Relaxed structures: ScNiSb

In ScNiSb, every Ni atom was replaced by Pd or Pt. Each began in the structure of ScNiSb, and the atoms and the lattice relaxed within its symmetry.

ScNiSb (F-43m), relaxed in rev-vdW-DF2 (VASP):
{"group": "F-43m", "cell": {"a": 6.08}, "sites": [["Ni", "4d", 0.25, 0.25, 0.75], ["Sb", "4a", 0, 0, 0], ["Sc", "4b", 0, 0, 0.5]]}

ScPdSb (F-43m), relaxed in rev-vdW-DF2 (VASP):
{"group": "F-43m", "cell": {"a": 6.34}, "sites": [["Pd", "4d", 0.25, 0.25, 0.75], ["Sb", "4a", 0, 0, 0], ["Sc", "4b", 0, 0, 0.5]]}

ScPtSb (F-43m), relaxed in rev-vdW-DF2 (VASP):
{"group": "F-43m", "cell": {"a": 6.358}, "sites": [["Pt", "4d", 0.25, 0.25, 0.75], ["Sb", "4a", 0, 0, 0], ["Sc", "4b", 0, 0, 0.5]]}

ScPtSb (F-43m), held on the lattice of ScNiSb, relaxed in rev-vdW-DF2 (VASP):
{"group": "F-43m", "cell": {"a": 6.08}, "sites": [["Pt", "4d", 0.25, 0.25, 0.75], ["Sb", "4a", 0, 0, 0], ["Sc", "4b", 0, 0, 0.5]]}
